Relaxed structures: Na6MnCl8

In Na6MnCl8, every Na atom was replaced by Li or K. Each began in the structure of Na6MnCl8, and the atoms and the lattice relaxed within its symmetry.

Na6MnCl8 (Fm-3m), spin-polarized, relaxed in PBE (GPAW):
{"group": "Fm-3m", "cell": {"a": 11.302}, "sites": [["Cl", "8c", 0.25, 0.25, 0.25], ["Cl", "24e", 0, 0, 0.2273], ["Mn", "4a", 0, 0, 0], ["Na", "24d", 0, 0.25, 0.25]]}

Na6MnCl8 (Fm-3m), spin-polarized, relaxed in r2SCAN (VASP):
{"group": "Fm-3m", "cell": {"a": 11.103}, "sites": [["Cl", "8c", 0.25, 0.25, 0.25], ["Cl", "24e", 0, 0, 0.23], ["Mn", "4a", 0, 0, 0], ["Na", "24d", 0, 0.25, 0.25]]}

Li6MnCl8 (Fm-3m), spin-polarized, relaxed in r2SCAN (VASP):
{"group": "Fm-3m", "cell": {"a": 10.268}, "sites": [["Cl", "8c", 0.25, 0.25, 0.25], ["Cl", "24e", 0, 0, 0.2449], ["Li", "24d", 0, 0.25, 0.25], ["Mn", "4a", 0, 0, 0]]}

K6MnCl8 (Fm-3m), spin-polarized, relaxed in PBE (GPAW):
{"group": "Fm-3m", "cell": {"a": 12.495}, "sites": [["Cl", "8c", 0.25, 0.25, 0.25], ["Cl", "24e", 0, 0, 0.208], ["K", "24d", 0, 0.25, 0.25], ["Mn", "4a", 0, 0, 0]]}

K6MnCl8 (Fm-3m), spin-polarized, relaxed in r2SCAN (VASP):
{"group": "Fm-3m", "cell": {"a": 12.389}, "sites": [["Cl", "8c", 0.25, 0.25, 0.25], ["Cl", "24e", 0, 0, 0.2085], ["K", "24d", 0, 0.25, 0.25], ["Mn", "4a", 0, 0, 0]]}
